Relaxed structures: GeSiO4

In GeSiO4, every Ge atom was replaced by Sn or Hf. Each began in the structure of GeSiO4, and the atoms and the lattice relaxed within its symmetry.

GeSiO4 (Fmmm), unstable to distortion according to a learned potential, relaxed in PBEsol (GPAW):
{"group": "Fmmm", "cell": {"a": 5.442, "b": 12.936, "c": 13.528}, "sites": [["Ge", "8i", 0, 0, 0.1717], ["O", "8d", 0.25, 0, 0.25], ["O", "8e", 0.25, 0.25, 0], ["O", "16m", 0, 0.1124, 0.1008], ["Si", "8h", 0, 0.1809, 0]]}

SnSiO4 (Fmmm), unstable to distortion according to a learned potential, relaxed in r2SCAN (VASP):
{"group": "Fmmm", "cell": {"a": 5.535, "b": 13.237, "c": 14.945}, "sites": [["O", "8d", 0.25, 0, 0.25], ["O", "8e", 0.25, 0.25, 0], ["O", "16m", 0, 0.1183, 0.0901], ["Si", "8h", 0, 0.1853, 0], ["Sn", "8i", 0, 0, 0.164]]}

SnSiO4 (Fmmm), unstable to distortion according to a learned potential, relaxed in PBEsol (GPAW):
{"group": "Fmmm", "cell": {"a": 5.568, "b": 13.322, "c": 14.887}, "sites": [["O", "8d", 0.25, 0, 0.25], ["O", "8e", 0.25, 0.25, 0], ["O", "16m", 0, 0.1187, 0.0919], ["Si", "8h", 0, 0.1848, 0], ["Sn", "8i", 0, 0, 0.1645]]}

HfSiO4 (Fmmm), unstable to distortion according to a learned potential, relaxed in r2SCAN (VASP):
{"group": "Fmmm", "cell": {"a": 5.548, "b": 13.479, "c": 14.988}, "sites": [["Hf", "8i", 0, 0, 0.163], ["O", "8d", 0.25, 0, 0.25], ["O", "8e", 0.25, 0.25, 0], ["O", "16m", 0, 0.1177, 0.0886], ["Si", "8h", 0, 0.1865, 0]]}

HfSiO4 (Fmmm), unstable to distortion according to a learned potential, relaxed in PBEsol (GPAW):
{"group": "Fmmm", "cell": {"a": 5.598, "b": 13.595, "c": 15.048}, "sites": [["Hf", "8i", 0, 0, 0.1629], ["O", "8d", 0.25, 0, 0.25], ["O", "8e", 0.25, 0.25, 0], ["O", "16m", 0, 0.1179, 0.0892], ["Si", "8h", 0, 0.1865, 0]]}

SnSiO4 (Fmmm), held on the lattice of GeSiO4, relaxed in r2SCAN (VASP):
{"group": "Fmmm", "cell": {"a": 5.388, "b": 12.817, "c": 13.409}, "sites": [["O", "8d", 0.25, 0, 0.25], ["O", "8e", 0.25, 0.25, 0], ["O", "16m", 0, 0.1318, 0.1029], ["Si", "8h", 0, 0.1901, 0], ["Sn", "8i", 0, 0, 0.1592]]}

SnSiO4 (Fmmm), held on the lattice of GeSiO4, relaxed in PBEsol (GPAW):
{"group": "Fmmm", "cell": {"a": 5.442, "b": 12.936, "c": 13.528}, "sites": [["O", "8d", 0.25, 0, 0.25], ["O", "8e", 0.25, 0.25, 0], ["O", "16m", 0, 0.1308, 0.1038], ["Si", "8h", 0, 0.1887, 0], ["Sn", "8i", 0, 0, 0.1604]]}
